Relaxed structures: CdY2Ag

Biaxial strain was applied to CdY2Ag in the (001) plane. Positive strain is tensile. The atoms and the rest of the lattice relaxed, so that the only stress is the imposed one.

CdY2Ag (P4/mmm), relaxed in optB86b-vdW (VASP):
{"group": "P4/mmm", "cell": {"a": 3.649, "c": 7.32}, "sites": [["Ag", "1d", 0.5, 0.5, 0.5], ["Cd", "1c", 0.5, 0.5, 0], ["Y", "2g", 0, 0, 0.2599]]}

CdY2Ag (P4/mmm), relaxed in HISS (our DFT code):
{"group": "P4/mmm", "cell": {"a": 3.733, "c": 7.284}, "sites": [["Ag", "1d", 0.5, 0.5, 0.5], ["Cd", "1c", 0.5, 0.5, 0], ["Y", "2g", 0, 0, 0.2561]]}

CdY2Ag (P4/mmm), relaxed in WC (SIESTA):
{"group": "P4/mmm", "cell": {"a": 3.61, "c": 7.332}, "sites": [["Ag", "1d", 0.5, 0.5, 0.5], ["Cd", "1c", 0.5, 0.5, 0], ["Y", "2g", 0, 0, 0.2597]]}

CdY2Ag (P4/mmm), -2.4% biaxial strain in the (001) plane, relaxed in r2SCAN (our DFT code):
{"group": "P4/mmm", "cell": {"a": 3.576, "c": 7.715}, "sites": [["Ag", "1d", 0.5, 0.5, 0.5], ["Cd", "1c", 0.5, 0.5, 0], ["Y", "2g", 0, 0, 0.2618]]}

CdY2Ag (P4/mmm), -2.4% biaxial strain in the (001) plane, relaxed in PBEsol (our DFT code):
{"group": "P4/mmm", "cell": {"a": 3.543, "c": 7.59}, "sites": [["Ag", "1d", 0.5, 0.5, 0.5], ["Cd", "1c", 0.5, 0.5, 0], ["Y", "2g", 0, 0, 0.2614]]}

CdY2Ag (P4/mmm), -2.4% biaxial strain in the (001) plane, relaxed in optB86b-vdW (VASP):
{"group": "P4/mmm", "cell": {"a": 3.562, "c": 7.624}, "sites": [["Ag", "1d", 0.5, 0.5, 0.5], ["Cd", "1c", 0.5, 0.5, 0], ["Y", "2g", 0, 0, 0.2614]]}

CdY2Ag (P4/mmm), -2.4% biaxial strain in the (001) plane, relaxed in mBEEF (VASP):
{"group": "P4/mmm", "cell": {"a": 3.583, "c": 7.701}, "sites": [["Ag", "1d", 0.5, 0.5, 0.5], ["Cd", "1c", 0.5, 0.5, 0], ["Y", "2g", 0, 0, 0.2618]]}

CdY2Ag (P4/mmm), -2.4% biaxial strain in the (001) plane, relaxed in HSE06 (our DFT code):
{"group": "P4/mmm", "cell": {"a": 3.636, "c": 7.58}, "sites": [["Ag", "1d", 0.5, 0.5, 0.5], ["Cd", "1c", 0.5, 0.5, 0], ["Y", "2g", 0, 0, 0.2592]]}

CdY2Ag (P4/mmm), -2.4% biaxial strain in the (001) plane, relaxed in HISS (our DFT code):
{"group": "P4/mmm", "cell": {"a": 3.643, "c": 7.526}, "sites": [["Ag", "1d", 0.5, 0.5, 0.5], ["Cd", "1c", 0.5, 0.5, 0], ["Y", "2g", 0, 0, 0.258]]}

CdY2Ag (P4/mmm), -1.2% biaxial strain in the (001) plane, relaxed in r2SCAN (our DFT code):
{"group": "P4/mmm", "cell": {"a": 3.62, "c": 7.573}, "sites": [["Ag", "1d", 0.5, 0.5, 0.5], ["Cd", "1c", 0.5, 0.5, 0], ["Y", "2g", 0, 0, 0.262]]}

CdY2Ag (P4/mmm), -1.2% biaxial strain in the (001) plane, relaxed in PBEsol (our DFT code):
{"group": "P4/mmm", "cell": {"a": 3.586, "c": 7.435}, "sites": [["Ag", "1d", 0.5, 0.5, 0.5], ["Cd", "1c", 0.5, 0.5, 0], ["Y", "2g", 0, 0, 0.261]]}

CdY2Ag (P4/mmm), -1.2% biaxial strain in the (001) plane, relaxed in optB86b-vdW (VASP):
{"group": "P4/mmm", "cell": {"a": 3.605, "c": 7.465}, "sites": [["Ag", "1d", 0.5, 0.5, 0.5], ["Cd", "1c", 0.5, 0.5, 0], ["Y", "2g", 0, 0, 0.2608]]}

CdY2Ag (P4/mmm), -1.2% biaxial strain in the (001) plane, relaxed in mBEEF (VASP):
{"group": "P4/mmm", "cell": {"a": 3.627, "c": 7.57}, "sites": [["Ag", "1d", 0.5, 0.5, 0.5], ["Cd", "1c", 0.5, 0.5, 0], ["Y", "2g", 0, 0, 0.2621]]}

CdY2Ag (P4/mmm), -1.2% biaxial strain in the (001) plane, relaxed in HSE06 (our DFT code):
{"group": "P4/mmm", "cell": {"a": 3.681, "c": 7.385}, "sites": [["Ag", "1d", 0.5, 0.5, 0.5], ["Cd", "1c", 0.5, 0.5, 0], ["Y", "2g", 0, 0, 0.2575]]}

CdY2Ag (P4/mmm), -1.2% biaxial strain in the (001) plane, relaxed in HISS (our DFT code):
{"group": "P4/mmm", "cell": {"a": 3.688, "c": 7.375}, "sites": [["Ag", "1d", 0.5, 0.5, 0.5], ["Cd", "1c", 0.5, 0.5, 0], ["Y", "2g", 0, 0, 0.2568]]}

CdY2Ag (P4/mmm), +1.2% biaxial strain in the (001) plane, relaxed in PBEsol (our DFT code):
{"group": "P4/mmm", "cell": {"a": 3.673, "c": 7.193}, "sites": [["Ag", "1d", 0.5, 0.5, 0.5], ["Cd", "1c", 0.5, 0.5, 0], ["Y", "2g", 0, 0, 0.2594]]}

CdY2Ag (P4/mmm), +1.2% biaxial strain in the (001) plane, relaxed in optB86b-vdW (VASP):
{"group": "P4/mmm", "cell": {"a": 3.693, "c": 7.218}, "sites": [["Ag", "1d", 0.5, 0.5, 0.5], ["Cd", "1c", 0.5, 0.5, 0], ["Y", "2g", 0, 0, 0.2591]]}

CdY2Ag (P4/mmm), +1.2% biaxial strain in the (001) plane, relaxed in HSE06 (our DFT code):
{"group": "P4/mmm", "cell": {"a": 3.77, "c": 7.229}, "sites": [["Ag", "1d", 0.5, 0.5, 0.5], ["Cd", "1c", 0.5, 0.5, 0], ["Y", "2g", 0, 0, 0.2562]]}

CdY2Ag (P4/mmm), +1.2% biaxial strain in the (001) plane, relaxed in HISS (our DFT code):
{"group": "P4/mmm", "cell": {"a": 3.778, "c": 7.23}, "sites": [["Ag", "1d", 0.5, 0.5, 0.5], ["Cd", "1c", 0.5, 0.5, 0], ["Y", "2g", 0, 0, 0.2554]]}

CdY2Ag (P4/mmm), +2.4% biaxial strain in the (001) plane, relaxed in PBEsol (our DFT code):
{"group": "P4/mmm", "cell": {"a": 3.717, "c": 7.092}, "sites": [["Ag", "1d", 0.5, 0.5, 0.5], ["Cd", "1c", 0.5, 0.5, 0], ["Y", "2g", 0, 0, 0.2585]]}

CdY2Ag (P4/mmm), +2.4% biaxial strain in the (001) plane, relaxed in optB86b-vdW (VASP):
{"group": "P4/mmm", "cell": {"a": 3.737, "c": 7.123}, "sites": [["Ag", "1d", 0.5, 0.5, 0.5], ["Cd", "1c", 0.5, 0.5, 0], ["Y", "2g", 0, 0, 0.2583]]}

CdY2Ag (P4/mmm), +2.4% biaxial strain in the (001) plane, relaxed in HSE06 (our DFT code):
{"group": "P4/mmm", "cell": {"a": 3.815, "c": 7.185}, "sites": [["Ag", "1d", 0.5, 0.5, 0.5], ["Cd", "1c", 0.5, 0.5, 0], ["Y", "2g", 0, 0, 0.2557]]}

CdY2Ag (P4/mmm), +2.4% biaxial strain in the (001) plane, relaxed in HISS (our DFT code):
{"group": "P4/mmm", "cell": {"a": 3.822, "c": 7.189}, "sites": [["Ag", "1d", 0.5, 0.5, 0.5], ["Cd", "1c", 0.5, 0.5, 0], ["Y", "2g", 0, 0, 0.2548]]}

CdY2Ag (P4/mmm), +2.4% biaxial strain in the (001) plane, relaxed in WC (SIESTA):
{"group": "P4/mmm", "cell": {"a": 3.696, "c": 7.111}, "sites": [["Ag", "1d", 0.5, 0.5, 0.5], ["Cd", "1c", 0.5, 0.5, 0], ["Y", "2g", 0, 0, 0.2582]]}

CdY2Ag (P4/mmm), +2.4% biaxial strain in the (001) plane, other dimensions held, relaxed in r2SCAN (our DFT code):
{"group": "P4/mmm", "cell": {"a": 3.752, "c": 7.433}, "sites": [["Ag", "1d", 0.5, 0.5, 0.5], ["Cd", "1c", 0.5, 0.5, 0], ["Y", "2g", 0, 0, 0.2609]]}

CdY2Ag (P4/mmm), +2.4% biaxial strain in the (001) plane, other dimensions held, relaxed in PBEsol (our DFT code):
{"group": "P4/mmm", "cell": {"a": 3.717, "c": 7.293}, "sites": [["Ag", "1d", 0.5, 0.5, 0.5], ["Cd", "1c", 0.5, 0.5, 0], ["Y", "2g", 0, 0, 0.2599]]}

CdY2Ag (P4/mmm), +2.4% biaxial strain in the (001) plane, other dimensions held, relaxed in optB86b-vdW (VASP):
{"group": "P4/mmm", "cell": {"a": 3.737, "c": 7.32}, "sites": [["Ag", "1d", 0.5, 0.5, 0.5], ["Cd", "1c", 0.5, 0.5, 0], ["Y", "2g", 0, 0, 0.2596]]}

CdY2Ag (P4/mmm), +2.4% biaxial strain in the (001) plane, other dimensions held, relaxed in mBEEF (VASP):
{"group": "P4/mmm", "cell": {"a": 3.759, "c": 7.457}, "sites": [["Ag", "1d", 0.5, 0.5, 0.5], ["Cd", "1c", 0.5, 0.5, 0], ["Y", "2g", 0, 0, 0.2612]]}

CdY2Ag (P4/mmm), +2.4% biaxial strain in the (001) plane, other dimensions held, relaxed in HSE06 (our DFT code):
{"group": "P4/mmm", "cell": {"a": 3.815, "c": 7.289}, "sites": [["Ag", "1d", 0.5, 0.5, 0.5], ["Cd", "1c", 0.5, 0.5, 0], ["Y", "2g", 0, 0, 0.2561]]}

CdY2Ag (P4/mmm), +2.4% biaxial strain in the (001) plane, other dimensions held, relaxed in HISS (our DFT code):
{"group": "P4/mmm", "cell": {"a": 3.822, "c": 7.283}, "sites": [["Ag", "1d", 0.5, 0.5, 0.5], ["Cd", "1c", 0.5, 0.5, 0], ["Y", "2g", 0, 0, 0.2552]]}
